Relaxed structures: SiSn

Films of SiSn with (100) faces were cut to different thicknesses. Hydrogen caps every broken bond. Indices refer to the conventional cell of the ordered crystal (Pmm2). On the cubic axes of the simpler crystal in which Si and Sn aren't told apart, (100) is of the type {110}. The in-plane lattice was held at the bulk's, and all atoms relaxed.

SiSn (Pmm2), relaxed in PBEsol (VASP):
{"group": "Pmm2", "cell": {"a": 4.212, "b": 4.248, "c": 11.994}, "sites": [["Si", "1a", 0, 0, 0.2546], ["Si", "1a", 0, 0, 0.756], ["Si", "1c", 0.5, 0, 0.8583], ["Si", "1d", 0.5, 0.5, 0.5052], ["Sn", "1b", 0, 0.5, 0.1317], ["Sn", "1b", 0, 0.5, 0.631], ["Sn", "1c", 0.5, 0, 0.381], ["Sn", "1d", 0.5, 0.5, 0.9821]]}

The (100) surface of SiSn (Pmm2), 6.3 Å film, hydrogen-capped, relaxed in PBEsol (VASP):
20
Lattice="4.248 0 0 0 11.9932 0 0 0 20.0535" pbc="T T F"
H 2.124 11.326 6.359
H 0 8.382 6.536
H 2.124 5.036 6.716
H 0 2.61 6.924
Sn 2.124 0.162 7.874
Si 2.124 5.905 7.948
Sn 0 7.368 7.936
Si 0 1.617 8.061
Si 0 2.883 10.027
Sn 2.124 4.378 10.027
Si 0 8.88 10.027
Sn 2.124 10.364 10.027
Si 0 1.617 11.992
Si 2.124 5.905 12.106
Sn 0 7.368 12.117
Sn 2.124 0.162 12.18
H 0 2.61 13.129
H 2.124 5.036 13.338
H 0 8.382 13.518
H 2.124 11.326 13.694

The (100) surface of SiSn (Pmm2), 10.5 Å film, hydrogen-capped, relaxed in PBEsol (VASP):
28
Lattice="4.248 0 0 0 11.9932 0 0 0 24.2662" pbc="T T F"
H 2.124 11.604 6.237
H 0 8.236 6.493
H 2.124 4.909 6.743
H 0 2.805 7.122
Sn 2.124 0.293 7.824
Sn 0 7.265 7.926
Si 2.124 5.801 7.959
Si 0 1.718 8.172
Si 0 8.883 9.946
Sn 2.124 10.368 9.862
Sn 2.124 4.377 10.111
Si 0 2.879 10.209
Sn 2.124 0.03 12.133
Si 0 1.529 12.133
Si 2.124 5.983 12.133
Sn 0 7.475 12.133
Si 0 2.879 14.057
Sn 2.124 4.377 14.155
Si 0 8.883 14.32
Sn 2.124 10.368 14.405
Si 0 1.718 16.095
Si 2.124 5.801 16.307
Sn 0 7.265 16.34
Sn 2.124 0.293 16.442
H 0 2.805 17.145
H 2.124 4.909 17.523
H 0 8.236 17.773
H 2.124 11.604 18.029

The (100) surface of SiSn (Pmm2), 14.7 Å film, hydrogen-capped, relaxed in PBEsol (VASP):
36
Lattice="4.248 0 0 0 11.9932 0 0 0 28.4788" pbc="T T F"
H 2.124 11.697 6.198
H 0 8.234 6.483
H 2.124 4.914 6.748
H 0 2.836 7.221
Sn 2.124 0.312 7.815
Sn 0 7.271 7.921
Si 2.124 5.806 7.963
Si 0 1.717 8.239
Sn 2.124 10.371 9.83
Si 0 8.879 9.95
Sn 2.124 4.373 10.109
Si 0 2.894 10.271
Sn 2.124 0.097 12.061
Si 2.124 5.941 12.147
Sn 0 7.43 12.119
Si 0 1.586 12.229
Si 0 2.874 14.239
Sn 2.124 4.402 14.239
Si 0 8.909 14.239
Sn 2.124 10.369 14.239
Si 0 1.586 16.25
Si 2.124 5.941 16.332
Sn 2.124 0.097 16.418
Sn 0 7.43 16.359
Si 0 2.894 18.207
Sn 2.124 4.373 18.37
Si 0 8.879 18.529
Sn 2.124 10.371 18.648
Si 0 1.717 20.239
Si 2.124 5.806 20.516
Sn 0 7.271 20.558
Sn 2.124 0.312 20.664
H 0 2.836 21.258
H 2.124 4.914 21.731
H 0 8.234 21.996
H 2.124 11.697 22.281
